Crystal record: In3Au2CuSn6 (P-3m1)

This crystal was derived from Pd3Au2CuSn6 (P-3m1; itself made from PdAuSn2 by substitution) by replacing Pd by In.

PBE: plane-wave DFT (VASP), gave the structure
PET-OMat-S: machine-learned potential, relaxed for itself

Computing times, on virtual CPUs of a shared server
Method | k-points | One run
PBE (VASP) | 9×9×2 | 2.9 min on 4 CPUs
PET-OMat-S | n/a | under 1 s on 1 CPU
One run is the wall time to compute the 12-atom cell from scratch, at fixed geometry with those k-points, plus any analysis of its bands, orbitals and charges, which differs between methods.

A machine-learned potential finds that this structure, once disturbed, distorts and gains at least 13 meV per atom. The density of states is a broadened average over interpolated bands, and can be 20% or more from the value at the Fermi level itself.

The crystal is trigonal (P-3m1). Its primitive cell in extended XYZ format, in Å:
12
Lattice="4.4845 0 0 -2.2423 3.8837 0 0 0 18.3018" pbc="T T T"
Cu 0 0 0
In 0 0 15.424
In 0 0 2.878
In 0 0 9.151
Sn 0 2.589 17.296
Sn 2.242 1.295 1.006
Sn 0 2.589 4.779
Sn 2.242 1.295 7.172
Sn 0 2.589 11.129
Sn 2.242 1.295 13.522
Au 0 0 5.958
Au 0 0 12.344

Method | Formation energy (eV/atom) | Volume per atom (Å³) | Bulk modulus (GPa) | Density of states within 0.4 eV of E_F (states/eV per atom)
PBE | −0.044 | 26.56 | n/a | 0.40
PET-OMat-S | −0.031 | 27.23 | 31 | n/a

It has no band gap in PBE.

At 0 K, PET-OMat-S finds it unstable, with imaginary vibration in a supercell of 48 atoms (down to 30i cm⁻¹).